Relaxed structures: Ba3WS6

In Ba3WS6, every Ba atom was replaced by Cd, Eu or Pb. Each began in the structure of Ba3WS6, and the atoms and the lattice relaxed within its symmetry.

Ba3WS6 (Fm-3m), unstable to distortion according to a learned potential, relaxed in PBE (VASP):
{"group": "Fm-3m", "cell": {"a": 10.583}, "sites": [["Ba", "4b", 0, 0, 0.5], ["Ba", "8c", 0.25, 0.25, 0.25], ["S", "24e", 0, 0, 0.2243], ["W", "4a", 0, 0, 0]]}

Pb3WS6 (Fm-3m), held on the lattice of Ba3WS6, relaxed in PBE (VASP):
{"group": "Fm-3m", "cell": {"a": 10.584}, "sites": [["Pb", "4b", 0, 0, 0.5], ["Pb", "8c", 0.25, 0.25, 0.25], ["S", "24e", 0, 0, 0.2266], ["W", "4a", 0, 0, 0]]}
